Crystal record: Na3GaO3 (C2/m)

Na3GaO3 was modelled from K3GaO3 (C2/m) by replacing K by Na.

We optimised the atoms and lattice with plane-wave PBEsol in VASP, keeping the symmetry. We then ran the hybrid HSE06@PBE (GPAW) and SCAN (GPAW) on the result. For comparison we relaxed it with the machine-learned potential MACE-MPA-0+D3(BJ).

Computing times, on virtual CPUs of a shared server
Method | k-points | One run
PBEsol (VASP) | 4×4×4 | not given
SCAN (GPAW) | 4×4×4 | 5.2 min on 8 CPUs
HSE06@PBE (GPAW) | 2×2×2 | 2.7 min on 2 CPUs
MACE-MPA-0+D3(BJ) | n/a | under 1 s on 1 CPU
One run is the wall time to compute the 14-atom cell from scratch, at fixed geometry with those k-points, plus any analysis of its bands, orbitals and charges, which differs between methods.

The crystal is monoclinic (C2/m). Its primitive cell in extended XYZ format, in Å:
14
Lattice="3.22 -5.1016 0.0996 3.22 5.1016 0.0996 -1.0278 0 5.7468" pbc="T T T"
O 3.657 -1.502 4.34
O 5.585 0 1.241
O -0.173 0 4.705
O 1.755 1.502 1.606
O 1.755 -1.502 1.606
O 3.657 1.502 4.34
Na 3.646 0 2.198
Na 3.22 -2.49 0.1
Na 2.706 -3.111 2.973
Na 3.22 2.49 0.1
Na 1.767 0 3.748
Na 2.706 3.111 2.973
Ga 4.364 0 5.082
Ga 1.049 0 0.864

Ga has 4 O at 1.82 to 1.92 Å.

Property | Method and value
Band gap (eV) | PBEsol gives 2.37, HSE06@PBE gives 4.05, SCAN gives 2.95
Formation energy (eV/atom) | PBEsol gives −1.666, MACE-MPA-0+D3(BJ) gives −1.833
Volume per atom (Å³) | PBEsol gives 13.56, MACE-MPA-0+D3(BJ) gives 13.54
Mean static permittivity | PBEsol gives 12.4
Harmonic-mean electron mass (m_e) | PBEsol gives 0.360
Long-wavelength refractive index | PBEsol gives 1.73

In PBEsol the gap is indirect; the valence edge is mainly O p; the conduction edge is mainly Na s and O s.

At 0 K, PBEsol finds a vibration that is very soft or unstable.